Relaxed structures: HfRhPdSn

One point defect at a time was put into HfRhPdSn: Rh vacancy; Sn-on-Rh antisite; Pd vacancy. The perfect cell has 32 atoms. Its lattice was held, and the atoms relaxed.

HfRhPdSn (F-43m), relaxed in r2SCAN+rVV10+SOC:
{"group": "F-43m", "cell": {"a": 6.483}, "sites": [["Hf", "4a", 0, 0, 0], ["Pd", "4c", 0.25, 0.25, 0.25], ["Rh", "4d", 0.25, 0.25, 0.75], ["Sn", "4b", 0, 0, 0.5]]}

A neutral Rh vacancy in HfRhPdSn (F-43m), 32-atom cell, relaxed in r2SCAN:
31
Lattice="0 6.5084 6.5084 6.5084 0 6.5084 6.5084 6.5084 0" pbc="T T T"
Pd 1.63 1.626 1.621
Pd 4.884 4.876 1.678
Hf 0.005 3.248 3.244
Sn 3.27 3.27 3.266
Sn 6.491 6.493 3.264
Pd 4.878 1.681 4.879
Pd 1.683 4.883 4.874
Pd 8.078 4.883 4.877
Pd 4.88 8.076 4.877
Rh 8.133 8.134 4.918
Hf 3.252 3.255 6.503
Sn 6.494 3.268 6.485
Hf 0.005 6.512 6.508
Sn 3.272 6.489 6.489
Hf 6.508 6.509 6.505
Sn 9.772 6.497 6.495
Hf 3.251 9.757 6.507
Sn 6.5 9.77 6.495
Pd 4.883 4.878 8.073
Rh 8.135 4.921 8.129
Rh 4.922 8.136 8.134
Pd 8.138 8.134 8.132
Rh 11.347 8.138 8.125
Rh 8.132 11.344 8.135
Hf 3.249 6.511 9.753
Sn 6.5 6.499 9.766
Hf 9.765 6.506 9.755
Hf 6.509 9.759 9.761
Sn 9.772 9.771 9.768
Rh 8.141 8.129 11.343
Rh 11.392 11.388 11.385

A neutral Rh vacancy in HfRhPdSn (F-43m), 32-atom cell, relaxed in PBEsol:
31
Lattice="0 6.4737 6.4737 6.4737 0 6.4737 6.4737 6.4737 0" pbc="T T T"
Hf 0.007 0.005 0.002
Hf 3.231 3.229 0.002
Pd 1.619 1.617 1.614
Pd 4.856 4.852 1.65
Hf 3.23 0.005 3.226
Hf 0.007 3.229 3.225
Hf 6.469 3.239 3.238
Hf 3.243 6.467 3.236
Sn 3.259 3.258 3.256
Sn 6.451 6.45 3.254
Pd 4.856 1.652 4.851
Pd 1.654 4.857 4.85
Pd 8.057 4.854 4.851
Pd 4.854 8.056 4.85
Rh 8.089 8.09 4.886
Sn 6.452 3.258 6.446
Sn 3.26 6.449 6.448
Hf 3.241 3.241 6.463
Hf 6.469 6.467 6.464
Sn 9.717 6.467 6.463
Sn 6.468 9.714 6.464
Pd 4.855 4.854 8.052
Rh 8.094 4.89 8.086
Rh 4.892 8.09 8.089
Pd 8.093 8.09 8.087
Rh 11.294 8.093 8.084
Rh 8.09 11.289 8.088
Sn 6.469 6.467 9.711
Sn 9.716 9.714 9.711
Rh 8.096 8.088 11.289
Rh 11.33 11.327 11.323

A neutral Sn-on-Rh antisite in HfRhPdSn (F-43m), 32-atom cell, relaxed in r2SCAN:
32
Lattice="0 6.5084 6.5084 6.5084 0 6.5084 6.5084 6.5084 0" pbc="T T T"
Pd 1.488 1.643 1.512
Pd 5.095 4.88 1.931
Sn 3.04 3.24 3.065
Hf 3.281 0.036 3.305
Sn 6.725 6.654 3.299
Hf 6.465 9.795 3.331
Pd 4.661 7.839 4.686
Pd 4.744 1.827 4.769
Sn 4.767 4.974 4.792
Pd 8.136 4.853 4.93
Rh 8.226 8.303 5.003
Pd 1.906 4.88 5.118
Sn 6.416 9.855 6.441
Sn 6.474 3.108 6.498
Sn 9.772 6.493 6.491
Hf 6.518 6.635 6.543
Hf 3.306 9.795 6.489
Hf 9.815 9.692 6.679
Sn 3.275 6.653 6.75
Rh 7.928 4.814 7.953
Pd 8.006 8.341 8.031
Pd 4.905 4.85 8.161
Rh 11.415 7.932 8.213
Rh 8.195 11.408 8.22
Rh 4.978 8.304 8.251
Hf 9.476 6.474 9.5
Sn 6.466 6.493 9.796
Hf 6.654 9.692 9.841
Sn 9.775 9.701 9.8
Rh 11.297 11.408 11.322
Rh 8.189 7.931 11.44
Hf 12.944 12.94 12.968

A neutral Sn-on-Rh antisite in HfRhPdSn (F-43m), 32-atom cell, relaxed in PBEsol:
32
Lattice="0 6.4737 6.4737 6.4737 0 6.4737 6.4737 6.4737 0" pbc="T T T"
Pd 1.482 1.526 1.505
Pd 5.073 4.837 1.903
Sn 2.966 3.248 2.99
Hf 3.268 0.058 3.29
Sn 6.684 6.585 3.31
Pd 4.705 1.886 4.73
Sn 4.718 4.87 4.742
Pd 4.662 7.856 4.685
Pd 8.116 4.868 4.912
Rh 8.202 8.292 4.955
Pd 1.879 4.836 5.096
Sn 6.368 9.794 6.393
Sn 6.476 3.088 6.501
Sn 9.748 6.485 6.46
Hf 6.425 6.598 6.453
Sn 3.288 6.585 6.709
Hf 9.769 9.621 6.68
Rh 7.865 4.922 7.888
Pd 7.912 8.206 7.938
Pd 4.885 4.856 8.139
Rh 11.402 7.889 8.198
Rh 4.932 8.297 8.229
Rh 8.165 11.308 8.187
Hf 9.455 6.463 9.48
Sn 9.712 9.629 9.738
Sn 6.434 6.484 9.77
Hf 6.659 9.623 9.797
Hf 12.903 9.742 9.766
Rh 11.219 11.331 11.244
Rh 8.172 7.885 11.426
Hf 9.739 9.742 12.925
Hf 12.864 12.853 12.888

A neutral Pd vacancy in HfRhPdSn (F-43m), 32-atom cell, relaxed in r2SCAN:
{"group": "F-43m", "cell": {"a": 13.017}, "sites": [["Hf", "16e", 0.1215, 0.1215, 0.1215], ["Hf", "16e", 0.1259, 0.1259, 0.6259], ["Pd", "4b", 0, 0, 0.5], ["Pd", "24g", 0.0016, 0.25, 0.25], ["Rh", "4c", 0.25, 0.25, 0.25], ["Rh", "4d", 0.25, 0.25, 0.75], ["Rh", "24f", 0, 0, 0.2482], ["Sn", "16e", 0.1226, 0.1226, 0.8774], ["Sn", "16e", 0.1252, 0.1252, 0.3748]]}

A neutral Pd vacancy in HfRhPdSn (F-43m), 32-atom cell, relaxed in PBEsol:
{"group": "F-43m", "cell": {"a": 12.947}, "sites": [["Hf", "16e", 0.1217, 0.1217, 0.1217], ["Hf", "16e", 0.1259, 0.1259, 0.6259], ["Pd", "4b", 0, 0, 0.5], ["Pd", "24g", 0.0011, 0.25, 0.25], ["Rh", "4c", 0.25, 0.25, 0.25], ["Rh", "4d", 0.25, 0.25, 0.75], ["Rh", "24f", 0, 0, 0.249], ["Sn", "16e", 0.1223, 0.1223, 0.8777], ["Sn", "16e", 0.1254, 0.1254, 0.3746]]}

A neutral Pd vacancy in HfRhPdSn (F-43m), 32-atom cell, relaxed in r2SCAN+rVV10+SOC:
{"group": "F-43m", "cell": {"a": 12.965}, "sites": [["Hf", "16e", 0.1213, 0.1213, 0.1213], ["Hf", "16e", 0.1259, 0.1259, 0.6259], ["Pd", "4b", 0, 0, 0.5], ["Pd", "24g", 0.0018, 0.25, 0.25], ["Rh", "4c", 0.25, 0.25, 0.25], ["Rh", "4d", 0.25, 0.25, 0.75], ["Rh", "24f", 0, 0, 0.2486], ["Sn", "16e", 0.1227, 0.1227, 0.8773], ["Sn", "16e", 0.1253, 0.1253, 0.3747]]}
